Relaxed structures: Ti2Ru3Sb2

Films of Ti2Ru3Sb2 with (11-20) faces were cut to different thicknesses. Each has the bulk's composition, and bare surfaces. Indices refer to the conventional cell of the ordered crystal (R3m). The in-plane lattice was held at the bulk's, and all atoms relaxed.

The (11-20) surface of Ti2Ru3Sb2 (R3m), 4.4 Å film, relaxed in r2SCAN:
14
Lattice="7.5272 0.0042 0 -2.5467 7.1367 0 0 0 15.177" pbc="T T F"
Sb 3.706 5.362 6.247
Sb 1.134 1.772 6.263
Ru 6.152 0.884 6.634
Ru 3.706 2.687 6.617
Ti 1.131 7.098 6.646
Ti 6.159 3.534 6.82
Ru 1.239 4.383 6.765
Ru 2.512 0.814 8.412
Ti 4.885 7.102 8.357
Ti 2.405 3.53 8.531
Ru 4.878 4.452 8.543
Ru 2.433 6.255 8.56
Sb 4.979 1.794 8.93
Sb -0.139 5.34 8.914

The (11-20) surface of Ti2Ru3Sb2 (R3m), 4.4 Å film, relaxed in PBEsol:
14
Lattice="7.4798 0.0001 0 -2.5346 7.1027 0 0 0 15.177" pbc="T T F"
Sb 1.122 1.76 6.277
Sb 3.685 5.34 6.253
Ru 6.104 0.884 6.634
Ru 3.679 2.671 6.623
Ti 1.121 7.055 6.642
Ti 6.124 3.513 6.822
Ru 1.231 4.357 6.763
Ru 2.498 0.806 8.414
Ti 4.857 7.065 8.355
Ti 2.388 3.504 8.535
Ru 4.836 4.435 8.543
Ru 2.412 6.223 8.554
Sb 4.952 1.788 8.924
Sb -0.145 5.311 8.9

The (11-20) surface of Ti2Ru3Sb2 (R3m), 6.5 Å film, relaxed in r2SCAN:
21
Lattice="7.5272 0.0042 0 -2.5467 7.1367 0 0 0 17.3541" pbc="T T F"
Sb 3.787 5.336 6.269
Sb 1.15 1.748 6.377
Ru 6.178 0.856 6.608
Ru 3.669 2.67 6.602
Ti 6.18 3.506 6.621
Ti 1.182 7.066 6.611
Ru 1.241 4.447 6.683
Ti 7.446 0.048 8.677
Ru 2.51 0.866 8.677
Sb 5.026 1.839 8.677
Ti 2.238 3.531 8.677
Ru 4.793 4.453 8.677
Sb -0.27 5.346 8.677
Ru 2.433 6.253 8.677
Ru 6.178 0.856 10.746
Ti 6.18 3.506 10.733
Ru 1.241 4.447 10.671
Ti 1.182 7.066 10.743
Ru 3.669 2.67 10.752
Sb 1.15 1.748 10.977
Sb 3.787 5.336 11.085

The (11-20) surface of Ti2Ru3Sb2 (R3m), 6.5 Å film, relaxed in PBEsol:
21
Lattice="7.4798 0.0001 0 -2.5346 7.1027 0 0 0 17.3541" pbc="T T F"
Sb 3.765 5.316 6.279
Sb 1.134 1.74 6.404
Ru 6.137 0.846 6.615
Ru 3.642 2.664 6.609
Ti 6.142 3.481 6.63
Ti 1.175 7.024 6.617
Ru 1.236 4.427 6.684
Ti 7.411 0.038 8.677
Ru 2.496 0.86 8.677
Sb 5.001 1.831 8.677
Ti 2.213 3.501 8.677
Ru 4.745 4.435 8.677
Sb -0.277 5.315 8.677
Ru 2.415 6.214 8.677
Ru 6.137 0.846 10.739
Ru 3.642 2.664 10.745
Ti 6.142 3.481 10.724
Ru 1.236 4.427 10.67
Ti 1.175 7.024 10.737
Sb 1.134 1.74 10.95
Sb 3.765 5.316 11.075

The (11-20) surface of Ti2Ru3Sb2 (R3m), 8.7 Å film, relaxed in r2SCAN:
28
Lattice="7.5272 0.0042 0 -2.5467 7.1367 0 0 0 19.5311" pbc="T T F"
Sb 1.168 1.744 6.337
Sb 3.767 5.331 6.264
Ru 6.189 0.857 6.602
Ru 3.693 2.654 6.615
Ti 6.198 3.493 6.624
Ti 1.174 7.071 6.602
Ru 1.255 4.405 6.709
Ti 7.469 0.036 8.561
Ru 2.486 0.884 8.639
Ru 4.816 4.446 8.615
Ru 2.42 6.263 8.635
Sb 5.049 1.835 8.72
Ti 2.272 3.539 8.678
Sb -0.231 5.316 8.704
Sb 1.042 1.747 10.827
Sb 3.776 5.403 10.811
Ru 6.089 0.877 10.916
Ru 3.693 2.694 10.896
Ru 1.213 4.453 10.892
Ti 0.999 7.107 10.854
Ti 6.196 3.604 10.97
Ru 2.529 0.837 12.823
Ti 2.448 3.502 12.929
Ru 4.916 4.425 12.929
Ru 2.42 6.222 12.917
Ti 4.924 7.061 12.907
Sb -0.105 5.313 13.194
Sb 5.041 1.763 13.267

The (11-20) surface of Ti2Ru3Sb2 (R3m), 8.7 Å film, relaxed in PBEsol:
28
Lattice="7.4798 0.0001 0 -2.5346 7.1027 0 0 0 19.5311" pbc="T T F"
Sb 3.744 5.311 6.275
Sb 1.152 1.733 6.366
Ru 6.146 0.852 6.613
Ru 3.666 2.64 6.631
Ti 6.154 3.47 6.631
Ti 1.167 7.035 6.611
Ru 1.253 4.381 6.722
Ti 7.43 0.03 8.565
Ru 2.472 0.877 8.645
Ru 4.775 4.424 8.616
Ru 2.401 6.23 8.64
Sb 5.026 1.828 8.729
Ti 2.249 3.513 8.688
Sb -0.237 5.284 8.712
Sb 1.031 1.733 10.819
Sb 3.759 5.379 10.803
Ti 0.982 7.064 10.843
Ru 6.042 0.873 10.915
Ru 3.668 2.678 10.891
Ru 1.205 4.429 10.886
Ti 6.163 3.581 10.966
Ru 2.521 0.83 12.809
Ti 2.434 3.484 12.921
Ru 4.879 4.404 12.918
Ru 2.399 6.192 12.9
Ti 4.887 7.021 12.901
Sb -0.115 5.284 13.165
Sb 5.011 1.76 13.256

The (11-20) surface of Ti2Ru3Sb2 (R3m), 10.9 Å film, relaxed in r2SCAN:
35
Lattice="7.5272 0.0042 0 -2.5467 7.1367 0 0 0 21.7082" pbc="T T F"
Sb 1.17 1.744 6.338
Sb 3.783 5.325 6.269
Ru 6.193 0.847 6.591
Ru 3.696 2.65 6.609
Ti 6.199 3.49 6.613
Ti 1.192 7.064 6.597
Ru 1.265 4.409 6.688
Ti 7.474 0.03 8.565
Ru 4.826 4.438 8.63
Ru 2.427 6.25 8.649
Ru 2.492 0.878 8.651
Sb 5.037 1.825 8.705
Ti 2.272 3.539 8.669
Sb -0.23 5.331 8.668
Ru 6.102 0.863 10.854
Sb 1.072 1.715 10.854
Ru 3.67 2.679 10.854
Ti 6.225 3.599 10.854
Ru 1.179 4.486 10.854
Sb 3.803 5.395 10.854
Ti 1.037 7.089 10.854
Sb 5.037 1.825 13.003
Ti 2.272 3.539 13.039
Sb -0.23 5.331 13.04
Ti 7.474 0.03 13.144
Ru 2.492 0.878 13.057
Ru 4.826 4.438 13.078
Ru 2.427 6.25 13.059
Ru 1.265 4.409 15.02
Ru 6.193 0.847 15.117
Ru 3.696 2.65 15.099
Ti 6.199 3.49 15.095
Ti 1.192 7.064 15.111
Sb 1.17 1.744 15.37
Sb 3.783 5.325 15.439

The (11-20) surface of Ti2Ru3Sb2 (R3m), 10.9 Å film, relaxed in PBEsol:
35
Lattice="7.4798 0.0001 0 -2.5346 7.1027 0 0 0 21.7082" pbc="T T F"
Sb 3.762 5.306 6.284
Sb 1.155 1.734 6.374
Ru 6.151 0.842 6.607
Ru 3.668 2.639 6.628
Ti 6.154 3.467 6.624
Ti 1.187 7.027 6.611
Ru 1.263 4.388 6.705
Ti 7.433 0.023 8.575
Ru 4.784 4.416 8.637
Ru 2.478 0.872 8.664
Sb 5.012 1.818 8.716
Ti 2.249 3.514 8.682
Sb -0.237 5.3 8.68
Ru 2.408 6.215 8.659
Ru 6.06 0.852 10.854
Sb 1.062 1.701 10.854
Ru 3.643 2.665 10.854
Ti 6.187 3.578 10.854
Ru 1.174 4.463 10.854
Sb 3.787 5.369 10.854
Ti 1.021 7.047 10.854
Ru 2.478 0.872 13.045
Sb 5.012 1.818 12.992
Ti 2.249 3.514 13.026
Sb -0.237 5.3 13.028
Ru 2.408 6.215 13.049
Ti 7.433 0.023 13.133
Ru 4.784 4.416 13.071
Ru 1.263 4.388 15.003
Ru 6.151 0.842 15.101
Ru 3.668 2.639 15.08
Ti 6.154 3.467 15.084
Ti 1.187 7.027 15.097
Sb 1.155 1.734 15.334
Sb 3.762 5.306 15.424
